Relaxed structures: Ba2HfZrO6

In Ba2HfZrO6, one Ba atom in 6 was replaced by Na, Ca or Sr. All runs used one cell of 30 atoms, in which the atoms and the lattice relaxed.

Ba2HfZrO6 (P4/mmm), relaxed in r2SCAN (VASP):
{"group": "P4/mmm", "cell": {"a": 4.185, "c": 8.371}, "sites": [["Ba", "2h", 0.5, 0.5, 0.2514], ["Hf", "1b", 0, 0, 0.5], ["O", "2e", 0, 0.5, 0.5], ["O", "2f", 0, 0.5, 0], ["O", "2g", 0, 0, 0.2522], ["Zr", "1a", 0, 0, 0]]}

Na substituting for Ba in Ba2HfZrO6 (P4/mmm), 1 in 6, relaxed in r2SCAN (VASP):
{"group": "Cmm2", "cell": {"a": 5.903, "b": 17.707, "c": 8.362}, "sites": [["Ba", "2b", 0, 0.5, 0.7512], ["Ba", "4e", 0, 0.1654, 0.2508], ["Ba", "4e", 0, 0.167, 0.7497], ["Hf", "2a", 0, 0, 0.4978], ["Hf", "4e", 0, 0.3344, 0.4983], ["Na", "2b", 0, 0.5, 0.2866], ["O", "2a", 0, 0, 0.2513], ["O", "2a", 0, 0, 0.7461], ["O", "4c", 0.25, 0.25, 0.4981], ["O", "4c", 0.25, 0.25, 0.9992], ["O", "4e", 0, 0.3316, 0.2513], ["O", "4e", 0, 0.3325, 0.7466], ["O", "8f", 0.2453, 0.0848, 0.9921], ["O", "8f", 0.2489, 0.0837, 0.5004], ["Zr", "2a", 0, 0, 0.0042], ["Zr", "4e", 0, 0.3351, 0.0023]]}

Na substituting for Ba in Ba2HfZrO6 (P4/mmm), 1 in 6, relaxed in PBEsol (VASP):
{"group": "Cmm2", "cell": {"a": 5.877, "b": 17.628, "c": 8.323}, "sites": [["Ba", "2b", 0, 0.5, 0.7512], ["Ba", "4e", 0, 0.1657, 0.2512], ["Ba", "4e", 0, 0.1668, 0.7502], ["Hf", "2a", 0, 0, 0.4984], ["Hf", "4e", 0, 0.3343, 0.4988], ["Na", "2b", 0, 0.5, 0.278], ["O", "2a", 0, 0, 0.2512], ["O", "2a", 0, 0, 0.747], ["O", "4c", 0.25, 0.25, 0.4977], ["O", "4c", 0.25, 0.25, 0.9999], ["O", "4e", 0, 0.3314, 0.2512], ["O", "4e", 0, 0.3317, 0.7474], ["O", "8f", 0.2454, 0.0848, 0.9912], ["O", "8f", 0.2481, 0.084, 0.5021], ["Zr", "2a", 0, 0, 0.0038], ["Zr", "4e", 0, 0.3348, 0.0021]]}

Ca substituting for Ba in Ba2HfZrO6 (P4/mmm), 1 in 6, relaxed in r2SCAN (VASP) (doubtful: the cells may differ in a second way, such as a distortion that only some of them made, so their differences needn't come from the stated change):
30
Lattice="-0.0015 0 -5.9163 8.3389 0 0.0021 0.0007 -8.8339 2.9581" pbc="T T T"
O 4.135 -4.39 -4.437
O 4.299 -1.41 -4.364
O 8.154 -1.387 -4.333
Ba 2.084 -5.851 -2.957
Ba 6.23 -5.883 -2.968
O 2.087 -2.886 -3.015
O 6.221 -8.828 -2.922
O 6.222 -2.951 -2.875
Hf 4.167 -2.919 -2.949
Zr 8.309 -2.917 -2.949
O 2.088 -8.828 -2.793
O 0.005 -4.455 -1.503
O 4.136 -4.431 -1.479
O 4.299 -7.411 -1.406
O 8.155 -7.434 -1.375
O 0.063 -1.522 -1.383
O 4.093 -1.494 -1.419
Ca 6.211 -8.828 -0.474
O 2.088 -5.935 -0.056
Ba 2.083 -8.828 -0.009
Hf 4.168 -5.903 0.009
Zr 8.309 -5.904 0.009
Ba 2.084 -2.97 0.001
Ba 6.231 -2.938 -0.01
O 6.222 -5.87 0.083
O 4.094 -7.328 1.539
O 0.006 -4.366 1.455
O 0.064 -7.299 1.576
Hf 4.162 -8.828 2.932
Zr 8.319 -8.828 2.944

Ca substituting for Ba in Ba2HfZrO6 (P4/mmm), 1 in 6, relaxed in PBEsol (VASP) (doubtful: the cells may differ in a second way, such as a distortion that only some of them made, so their differences needn't come from the stated change):
30
Lattice="-0.0011 0 -5.8872 8.2984 0.0001 0.0015 0.0005 -8.79 2.9436" pbc="T T T"
O 4.097 -4.364 -4.421
O 4.322 -1.396 -4.335
O 8.064 -1.369 -4.301
Ba 6.203 -5.851 -2.957
O 2.073 -2.851 -3.033
Ba 2.074 -5.812 -2.947
Hf 4.146 -2.904 -2.936
Zr 8.27 -2.903 -2.938
O 6.194 -2.975 -2.833
O 2.075 -8.783 -2.723
O 0.023 -4.444 -1.509
O 4.097 -4.414 -1.477
O 4.323 -7.382 -1.392
O 8.065 -7.408 -1.357
O 0.095 -1.531 -1.358
O 4.039 -1.499 -1.4
Ca 6.191 -8.784 -0.51
O 2.074 -5.926 -0.089
Ba 2.075 -8.784 -0.007
Hf 4.147 -5.873 0.007
Zr 8.271 -5.875 0.006
Ba 2.074 -2.966 -0.003
Ba 6.204 -2.926 -0.013
O 6.195 -5.803 0.111
O 0.023 -4.333 1.435
O 4.04 -7.279 1.544
O 0.096 -7.246 1.586
Hf 4.14 -8.784 2.918
O 6.196 -8.784 2.929
Zr 8.281 -8.783 2.928

Sr substituting for Ba in Ba2HfZrO6 (P4/mmm), 1 in 6, relaxed in r2SCAN (VASP):
{"group": "Cmm2", "cell": {"a": 5.905, "b": 17.712, "c": 8.352}, "sites": [["Ba", "2b", 0, 0.5, 0.2511], ["Ba", "4e", 0, 0.1661, 0.7488], ["Ba", "4e", 0, 0.167, 0.2513], ["Hf", "2a", 0, 0, 0.5014], ["Hf", "4e", 0, 0.3338, 0.5009], ["O", "2a", 0, 0, 0.2523], ["O", "2a", 0, 0, 0.748], ["O", "4c", 0.25, 0.25, 0.0008], ["O", "4c", 0.25, 0.25, 0.4995], ["O", "4e", 0, 0.3344, 0.748], ["O", "4e", 0, 0.3347, 0.2523], ["O", "8f", 0.2485, 0.4173, 0.5034], ["O", "8f", 0.2487, 0.4173, 0.9967], ["Sr", "2b", 0, 0.5, 0.747], ["Zr", "2a", 0, 0, 0.9985], ["Zr", "4e", 0, 0.3339, 0.9991]]}

Sr substituting for Ba in Ba2HfZrO6 (P4/mmm), 1 in 6, relaxed in PBEsol (VASP):
{"group": "Cmm2", "cell": {"a": 5.878, "b": 17.63, "c": 8.313}, "sites": [["Ba", "2b", 0, 0.5, 0.7492], ["Ba", "4e", 0, 0.166, 0.251], ["Ba", "4e", 0, 0.167, 0.7491], ["Hf", "2a", 0, 0, 0.4988], ["Hf", "4e", 0, 0.3338, 0.4993], ["O", "2a", 0, 0, 0.2516], ["O", "2a", 0, 0, 0.7482], ["O", "4c", 0.25, 0.25, 0.501], ["O", "4c", 0.25, 0.25, 0.9986], ["O", "4e", 0, 0.334, 0.2516], ["O", "4e", 0, 0.3349, 0.7482], ["O", "8f", 0.2486, 0.4173, 0.4966], ["O", "8f", 0.2488, 0.4172, 0.0032], ["Sr", "2b", 0, 0.5, 0.2527], ["Zr", "2a", 0, 0, 0.0013], ["Zr", "4e", 0, 0.3338, 0.0008]]}
